Relaxed structures: CaSnTe2

In CaSnTe2, every Sn atom was replaced by Ge or Pb. Each began in the structure of CaSnTe2, and the atoms and the lattice relaxed within its symmetry.

CaSnTe2 (P4/mmm), relaxed in vdW-DF3-opt2 (Quantum ESPRESSO):
{"group": "P4/mmm", "cell": {"a": 4.485, "c": 6.333}, "sites": [["Ca", "1a", 0, 0, 0], ["Sn", "1d", 0.5, 0.5, 0.5], ["Te", "1b", 0, 0, 0.5], ["Te", "1c", 0.5, 0.5, 0]]}

CaSnTe2 (P4/mmm), relaxed in MS-PBEl (VASP):
{"group": "P4/mmm", "cell": {"a": 4.531, "c": 6.397}, "sites": [["Ca", "1a", 0, 0, 0], ["Sn", "1d", 0.5, 0.5, 0.5], ["Te", "1b", 0, 0, 0.5], ["Te", "1c", 0.5, 0.5, 0]]}

CaGeTe2 (P4/mmm), unstable to distortion according to a learned potential, relaxed in vdW-DF3-opt2 (Quantum ESPRESSO):
{"group": "P4/mmm", "cell": {"a": 4.355, "c": 6.157}, "sites": [["Ca", "1a", 0, 0, 0], ["Ge", "1d", 0.5, 0.5, 0.5], ["Te", "1b", 0, 0, 0.5], ["Te", "1c", 0.5, 0.5, 0]]}

CaGeTe2 (P4/mmm), unstable to distortion according to a learned potential, relaxed in MS-PBEl (VASP):
{"group": "P4/mmm", "cell": {"a": 4.396, "c": 6.248}, "sites": [["Ca", "1a", 0, 0, 0], ["Ge", "1d", 0.5, 0.5, 0.5], ["Te", "1b", 0, 0, 0.5], ["Te", "1c", 0.5, 0.5, 0]]}

CaGeTe2 (P4/mmm), unstable to distortion according to a learned potential, relaxed in LDA (SIESTA):
{"group": "P4/mmm", "cell": {"a": 4.296, "c": 6.074}, "sites": [["Ca", "1a", 0, 0, 0], ["Ge", "1d", 0.5, 0.5, 0.5], ["Te", "1b", 0, 0, 0.5], ["Te", "1c", 0.5, 0.5, 0]]}

CaPbTe2 (P4/mmm), relaxed in vdW-DF3-opt2 (Quantum ESPRESSO):
{"group": "P4/mmm", "cell": {"a": 4.534, "c": 6.403}, "sites": [["Ca", "1a", 0, 0, 0], ["Pb", "1d", 0.5, 0.5, 0.5], ["Te", "1b", 0, 0, 0.5], ["Te", "1c", 0.5, 0.5, 0]]}

CaPbTe2 (P4/mmm), relaxed in MS-PBEl (VASP):
{"group": "P4/mmm", "cell": {"a": 4.59, "c": 6.479}, "sites": [["Ca", "1a", 0, 0, 0], ["Pb", "1d", 0.5, 0.5, 0.5], ["Te", "1b", 0, 0, 0.5], ["Te", "1c", 0.5, 0.5, 0]]}

CaPbTe2 (P4/mmm), held on the lattice of CaSnTe2, relaxed in vdW-DF3-opt2 (Quantum ESPRESSO):
{"group": "P4/mmm", "cell": {"a": 4.485, "c": 6.333}, "sites": [["Ca", "1a", 0, 0, 0], ["Pb", "1d", 0.5, 0.5, 0.5], ["Te", "1b", 0, 0, 0.5], ["Te", "1c", 0.5, 0.5, 0]]}

CaPbTe2 (P4/mmm), held on the lattice of CaSnTe2, relaxed in MS-PBEl (VASP):
{"group": "P4/mmm", "cell": {"a": 4.531, "c": 6.397}, "sites": [["Ca", "1a", 0, 0, 0], ["Pb", "1d", 0.5, 0.5, 0.5], ["Te", "1b", 0, 0, 0.5], ["Te", "1c", 0.5, 0.5, 0]]}

CaPbTe2 (P4/mmm), held on the lattice of CaSnTe2, relaxed in LDA (SIESTA):
{"group": "P4/mmm", "cell": {"a": 4.422, "c": 6.243}, "sites": [["Ca", "1a", 0, 0, 0], ["Pb", "1d", 0.5, 0.5, 0.5], ["Te", "1b", 0, 0, 0.5], ["Te", "1c", 0.5, 0.5, 0]]}
